Relaxed structures: Ca4InBi

In Ca4InBi, one Ca atom in 16 (next to 1 Bi, 8 Ca and 4 In) was replaced by Na, Sc or Hf. All runs used one cell of 24 atoms, in which the atoms and the lattice relaxed.

Ca4InBi (P4mm), relaxed in PBE (Quantum ESPRESSO):
{"group": "P4mm", "cell": {"a": 4.897, "c": 8.554}, "sites": [["Bi", "1a", 0, 0, 0.2607], ["Ca", "1a", 0, 0, 0.6419], ["Ca", "1b", 0.5, 0.5, 0.3633], ["Ca", "2c", 0, 0.5, 0.9958], ["In", "1b", 0.5, 0.5, 0.7426]]}

Na substituting for Ca (next to 1 Bi, 8 Ca and 4 In) in Ca4InBi (P4mm), 1 in 16, relaxed in PBE (Quantum ESPRESSO):
{"group": "I4mm", "cell": {"a": 9.82, "c": 17.055}, "sites": [["Bi", "2a", 0, 0, 0.3693], ["Bi", "2a", 0, 0, 0.872], ["Bi", "4b", 0, 0.5, 0.3695], ["Ca", "2a", 0, 0, 0.6815], ["Ca", "4b", 0, 0.5, 0.1785], ["Ca", "8c", 0.2462, 0.2462, 0.3181], ["Ca", "8d", 0, 0.2494, 0.5012], ["Ca", "8d", 0, 0.2508, 0.0031], ["In", "8c", 0.2461, 0.2461, 0.6282], ["Na", "2a", 0, 0, 0.1789]]}

Sc substituting for Ca (next to 1 Bi, 8 Ca and 4 In) in Ca4InBi (P4mm), 1 in 16, relaxed in PBE (Quantum ESPRESSO):
{"group": "I4mm", "cell": {"a": 9.673, "c": 17.081}, "sites": [["Bi", "2a", 0, 0, 0.3618], ["Bi", "2a", 0, 0, 0.8668], ["Bi", "4b", 0, 0.5, 0.3705], ["Ca", "2a", 0, 0, 0.6785], ["Ca", "4b", 0, 0.5, 0.1806], ["Ca", "8c", 0.2481, 0.2481, 0.3186], ["Ca", "8d", 0, 0.2465, 0.0016], ["Ca", "8d", 0, 0.2494, 0.5034], ["In", "8c", 0.2407, 0.2407, 0.1309], ["Sc", "2a", 0, 0, 0.1727]]}

Hf substituting for Ca (next to 1 Bi, 8 Ca and 4 In) in Ca4InBi (P4mm), 1 in 16, relaxed in PBE (Quantum ESPRESSO):
{"group": "I4mm", "cell": {"a": 9.597, "c": 17.124}, "sites": [["Bi", "2a", 0, 0, 0.3576], ["Bi", "2a", 0, 0, 0.8642], ["Bi", "4b", 0, 0.5, 0.3712], ["Ca", "2a", 0, 0, 0.6776], ["Ca", "4b", 0, 0.5, 0.1818], ["Ca", "8c", 0.2473, 0.2473, 0.3191], ["Ca", "8d", 0, 0.2442, 0.0005], ["Ca", "8d", 0, 0.2487, 0.5043], ["Hf", "2a", 0, 0, 0.1679], ["In", "8c", 0.2335, 0.2335, 0.1328]]}
